Relaxed structures: AuGa2

The outermost plane of Ga on both faces of a (111) film of AuGa2 was replaced by In, Sn or Sb. The film has 12 atoms in its cell. They relaxed, at the in-plane lattice that an earlier step gave it.

A (111) film of AuGa2, about 14 Å thick, relaxed in PBEsol:
12
Lattice="4.3031 0 0 -2.1515 3.7266 0 0 0 25.2971" pbc="T T F"
Ga 0 0 6.573
Au 0 2.484 7.341
Ga 2.152 1.242 8.228
Ga 0 2.484 9.977
Au 2.152 1.242 10.885
Ga 0 0 11.758
Ga 2.152 1.242 13.539
Au 0 0 14.412
Ga 0 2.484 15.321
Ga 0 0 17.069
Au 0 2.484 17.956
Ga 2.152 1.242 18.724

A (111) film of AuGa2, about 14 Å thick, with In for the outermost Ga, relaxed in PBEsol:
12
Lattice="4.3031 0 0 -2.1515 3.7266 0 0 0 25.0765" pbc="T T F"
In 0 0 6.031
Au 0 2.484 7.242
Ga 2.152 1.242 8.143
Ga 0 2.484 9.861
Au 2.152 1.242 10.773
Ga 0 0 11.652
Ga 2.152 1.242 13.425
Au 0 0 14.304
Ga 0 2.484 15.216
Ga 0 0 16.933
Au 0 2.484 17.835
In 2.152 1.242 19.046

A (111) film of AuGa2, about 14 Å thick, with Sn for the outermost Ga, relaxed in PBEsol:
12
Lattice="4.3031 0 0 -2.1515 3.7266 0 0 0 25.0765" pbc="T T F"
Sn 0 0 6.058
Au 0 2.484 7.278
Ga 2.152 1.242 8.1
Ga 0 2.484 9.887
Au 2.152 1.242 10.754
Ga 0 0 11.685
Ga 2.152 1.242 13.392
Au 0 0 14.323
Ga 0 2.484 15.189
Ga 0 0 16.977
Au 0 2.484 17.798
Sn 2.152 1.242 19.019

A (111) film of AuGa2, about 14 Å thick, with Sb for the outermost Ga, relaxed in PBEsol:
12
Lattice="4.3031 0 0 -2.1515 3.7266 0 0 0 25.0765" pbc="T T F"
Sb 0 0 6.116
Au 0 2.484 7.327
Ga 2.152 1.242 8.154
Ga 0 2.484 9.953
Au 2.152 1.242 10.787
Ga 0 0 11.656
Ga 2.152 1.242 13.42
Au 0 0 14.289
Ga 0 2.484 15.124
Ga 0 0 16.923
Au 0 2.484 17.75
Sb 2.152 1.242 18.96
